Relaxed structures: SrCuO2

Shear strain was applied to SrCuO2 between [010] and [001]. The strain is the decrease of the right angle between them, in hundredths of a radian. Only the atoms relaxed in the strained cells.

SrCuO2 (Cmcm), relaxed in SG4 (VASP):
{"group": "Cmcm", "cell": {"a": 3.586, "b": 16.074, "c": 3.925}, "sites": [["Cu", "4c", 0, 0.4384, 0.75], ["O", "4c", 0, 0.3208, 0.75], ["O", "4c", 0, 0.4442, 0.25], ["Sr", "4c", 0, 0.1674, 0.75]]}

SrCuO2 (Cmcm), relaxed in HSE06 (our DFT code):
{"group": "Cmcm", "cell": {"a": 3.604, "b": 16.14, "c": 3.94}, "sites": [["Cu", "4c", 0, 0.4375, 0.75], ["O", "4c", 0, 0.3207, 0.75], ["O", "4c", 0, 0.4457, 0.25], ["Sr", "4c", 0, 0.1675, 0.75]]}

SrCuO2 (Cmcm), relaxed in HSE12s (our DFT code):
{"group": "Cmcm", "cell": {"a": 3.579, "b": 16.085, "c": 3.93}, "sites": [["Cu", "4c", 0, 0.4377, 0.75], ["O", "4c", 0, 0.3211, 0.75], ["O", "4c", 0, 0.4456, 0.25], ["Sr", "4c", 0, 0.1677, 0.75]]}

SrCuO2 (Cmcm), relaxed in vdW-DF-cx (SIESTA):
{"group": "Cmcm", "cell": {"a": 3.566, "b": 16.229, "c": 3.944}, "sites": [["Cu", "4c", 0, 0.4385, 0.75], ["O", "4c", 0, 0.3207, 0.75], ["O", "4c", 0, 0.444, 0.25], ["Sr", "4c", 0, 0.1678, 0.75]]}

SrCuO2 (Cmcm), +1.2% shear strain between [010] and [001], relaxed in r2SCAN (our DFT code):
{"group": "C2/m", "cell": {"a": 16.122, "b": 3.597, "c": 3.932, "beta": 90.69}, "sites": [["Cu", "4i", 0.0613, 0.5, 0.7507], ["O", "4i", 0.0556, 0.5, 0.2507], ["O", "4i", 0.1786, 0.5, 0.7526], ["Sr", "4i", 0.1674, 0, 0.2507]]}

SrCuO2 (Cmcm), +1.2% shear strain between [010] and [001], relaxed in PBEsol (our DFT code):
{"group": "C2/m", "cell": {"a": 16.003, "b": 3.578, "c": 3.917, "beta": 90.69}, "sites": [["Cu", "4i", 0.0617, 0.5, 0.7505], ["O", "4i", 0.0557, 0.5, 0.2505], ["O", "4i", 0.1793, 0.5, 0.7524], ["Sr", "4i", 0.1675, 0, 0.2505]]}

SrCuO2 (Cmcm), +1.2% shear strain between [010] and [001], relaxed in SG4 (VASP):
{"group": "C2/m", "cell": {"a": 16.074, "b": 3.586, "c": 3.926, "beta": 90.69}, "sites": [["Cu", "4i", 0.0616, 0.5, 0.7505], ["O", "4i", 0.0558, 0.5, 0.2505], ["O", "4i", 0.1792, 0.5, 0.7524], ["Sr", "4i", 0.1674, 0, 0.2505]]}

SrCuO2 (Cmcm), +1.2% shear strain between [010] and [001], relaxed in r2SCAN+D3(BJ) (our DFT code):
{"group": "C2/m", "cell": {"a": 16.093, "b": 3.562, "c": 3.918, "beta": 90.69}, "sites": [["Cu", "4i", 0.0612, 0.5, 0.7507], ["O", "4i", 0.0557, 0.5, 0.2507], ["O", "4i", 0.1787, 0.5, 0.7526], ["Sr", "4i", 0.1677, 0, 0.2507]]}

SrCuO2 (Cmcm), +1.2% shear strain between [010] and [001], relaxed in HSE06 (our DFT code):
{"group": "C2/m", "cell": {"a": 16.141, "b": 3.604, "c": 3.94, "beta": 90.69}, "sites": [["Cu", "4i", 0.0625, 0.5, 0.7503], ["O", "4i", 0.0543, 0.5, 0.2505], ["O", "4i", 0.1793, 0.5, 0.7524], ["Sr", "4i", 0.1675, 0, 0.2504]]}

SrCuO2 (Cmcm), +1.2% shear strain between [010] and [001], relaxed in HSE12s (our DFT code):
{"group": "C2/m", "cell": {"a": 16.086, "b": 3.579, "c": 3.93, "beta": 90.69}, "sites": [["Cu", "4i", 0.0623, 0.5, 0.7502], ["O", "4i", 0.0544, 0.5, 0.2504], ["O", "4i", 0.1789, 0.5, 0.7524], ["Sr", "4i", 0.1677, 0, 0.2505]]}

SrCuO2 (Cmcm), +1.2% shear strain between [010] and [001], relaxed in vdW-DF-cx (SIESTA):
{"group": "C2/m", "cell": {"a": 16.229, "b": 3.566, "c": 3.944, "beta": 90.69}, "sites": [["Cu", "4i", 0.0615, 0.5, 0.7506], ["O", "4i", 0.056, 0.5, 0.2506], ["O", "4i", 0.1793, 0.5, 0.7523], ["Sr", "4i", 0.1678, 0, 0.2507]]}

SrCuO2 (Cmcm), +2.4% shear strain between [010] and [001], relaxed in r2SCAN (our DFT code):
{"group": "C2/m", "cell": {"a": 16.123, "b": 3.597, "c": 3.932, "beta": 91.38}, "sites": [["Cu", "4i", 0.0613, 0.5, 0.7513], ["O", "4i", 0.0556, 0.5, 0.2514], ["O", "4i", 0.1786, 0.5, 0.7552], ["Sr", "4i", 0.1675, 0, 0.2513]]}

SrCuO2 (Cmcm), +2.4% shear strain between [010] and [001], relaxed in PBEsol (our DFT code):
{"group": "C2/m", "cell": {"a": 16.004, "b": 3.578, "c": 3.917, "beta": 91.38}, "sites": [["Cu", "4i", 0.0617, 0.5, 0.7511], ["O", "4i", 0.0557, 0.5, 0.2511], ["O", "4i", 0.1793, 0.5, 0.7548], ["Sr", "4i", 0.1675, 0, 0.251]]}

SrCuO2 (Cmcm), +2.4% shear strain between [010] and [001], relaxed in SG4 (VASP):
{"group": "C2/m", "cell": {"a": 16.075, "b": 3.586, "c": 3.926, "beta": 91.38}, "sites": [["Cu", "4i", 0.0616, 0.5, 0.7511], ["O", "4i", 0.0558, 0.5, 0.2511], ["O", "4i", 0.1792, 0.5, 0.7548], ["Sr", "4i", 0.1674, 0, 0.2511]]}

SrCuO2 (Cmcm), +2.4% shear strain between [010] and [001], relaxed in r2SCAN+D3(BJ) (our DFT code):
{"group": "C2/m", "cell": {"a": 16.094, "b": 3.562, "c": 3.918, "beta": 91.38}, "sites": [["Cu", "4i", 0.0612, 0.5, 0.7514], ["O", "4i", 0.0557, 0.5, 0.2514], ["O", "4i", 0.1787, 0.5, 0.7552], ["Sr", "4i", 0.1677, 0, 0.2515]]}

SrCuO2 (Cmcm), +2.4% shear strain between [010] and [001], relaxed in HSE06 (our DFT code):
{"group": "C2/m", "cell": {"a": 16.142, "b": 3.604, "c": 3.94, "beta": 91.38}, "sites": [["Cu", "4i", 0.0625, 0.5, 0.7507], ["O", "4i", 0.0543, 0.5, 0.2509], ["O", "4i", 0.1793, 0.5, 0.7548], ["Sr", "4i", 0.1675, 0, 0.2509]]}

SrCuO2 (Cmcm), +2.4% shear strain between [010] and [001], relaxed in HSE12s (our DFT code):
{"group": "C2/m", "cell": {"a": 16.087, "b": 3.579, "c": 3.931, "beta": 91.38}, "sites": [["Cu", "4i", 0.0623, 0.5, 0.7505], ["O", "4i", 0.0544, 0.5, 0.2509], ["O", "4i", 0.1789, 0.5, 0.7549], ["Sr", "4i", 0.1677, 0, 0.251]]}

SrCuO2 (Cmcm), +2.4% shear strain between [010] and [001], relaxed in vdW-DF-cx (SIESTA):
{"group": "C2/m", "cell": {"a": 16.23, "b": 3.566, "c": 3.944, "beta": 91.38}, "sites": [["Cu", "4i", 0.0615, 0.5, 0.7512], ["O", "4i", 0.056, 0.5, 0.2512], ["O", "4i", 0.1793, 0.5, 0.7548], ["Sr", "4i", 0.1678, 0, 0.2515]]}

SrCuO2 (Cmcm), +3.6% shear strain between [010] and [001], relaxed in r2SCAN (our DFT code):
{"group": "C2/m", "cell": {"a": 16.124, "b": 3.597, "c": 3.932, "beta": 92.06}, "sites": [["Cu", "4i", 0.0613, 0.5, 0.752], ["O", "4i", 0.0556, 0.5, 0.2521], ["O", "4i", 0.1786, 0.5, 0.7579], ["Sr", "4i", 0.1675, 0, 0.252]]}

SrCuO2 (Cmcm), +3.6% shear strain between [010] and [001], relaxed in PBEsol (our DFT code):
{"group": "C2/m", "cell": {"a": 16.005, "b": 3.578, "c": 3.918, "beta": 92.06}, "sites": [["Cu", "4i", 0.0617, 0.5, 0.7516], ["O", "4i", 0.0558, 0.5, 0.2516], ["O", "4i", 0.1793, 0.5, 0.7572], ["Sr", "4i", 0.1675, 0, 0.2515]]}

SrCuO2 (Cmcm), +3.6% shear strain between [010] and [001], relaxed in SG4 (VASP):
{"group": "C2/m", "cell": {"a": 16.077, "b": 3.586, "c": 3.926, "beta": 92.06}, "sites": [["Cu", "4i", 0.0616, 0.5, 0.7516], ["O", "4i", 0.0558, 0.5, 0.2516], ["O", "4i", 0.1792, 0.5, 0.7572], ["Sr", "4i", 0.1674, 0, 0.2516]]}

SrCuO2 (Cmcm), +3.6% shear strain between [010] and [001], relaxed in r2SCAN+D3(BJ) (our DFT code):
{"group": "C2/m", "cell": {"a": 16.095, "b": 3.562, "c": 3.918, "beta": 92.06}, "sites": [["Cu", "4i", 0.0612, 0.5, 0.7521], ["O", "4i", 0.0557, 0.5, 0.2521], ["O", "4i", 0.1787, 0.5, 0.7578], ["Sr", "4i", 0.1677, 0, 0.2523]]}

SrCuO2 (Cmcm), +3.6% shear strain between [010] and [001], relaxed in HSE06 (our DFT code):
{"group": "C2/m", "cell": {"a": 16.143, "b": 3.604, "c": 3.94, "beta": 92.06}, "sites": [["Cu", "4i", 0.0625, 0.5, 0.751], ["O", "4i", 0.0543, 0.5, 0.2514], ["O", "4i", 0.1793, 0.5, 0.7572], ["Sr", "4i", 0.1675, 0, 0.2513]]}

SrCuO2 (Cmcm), +3.6% shear strain between [010] and [001], relaxed in HSE12s (our DFT code):
{"group": "C2/m", "cell": {"a": 16.089, "b": 3.579, "c": 3.931, "beta": 92.06}, "sites": [["Cu", "4i", 0.0623, 0.5, 0.7508], ["O", "4i", 0.0544, 0.5, 0.2514], ["O", "4i", 0.1789, 0.5, 0.7574], ["Sr", "4i", 0.1677, 0, 0.2515]]}

SrCuO2 (Cmcm), +3.6% shear strain between [010] and [001], relaxed in vdW-DF-cx (SIESTA):
{"group": "C2/m", "cell": {"a": 16.231, "b": 3.566, "c": 3.945, "beta": 92.06}, "sites": [["Cu", "4i", 0.0615, 0.5, 0.7516], ["O", "4i", 0.056, 0.5, 0.2517], ["O", "4i", 0.1793, 0.5, 0.7571], ["Sr", "4i", 0.1678, 0, 0.2523]]}
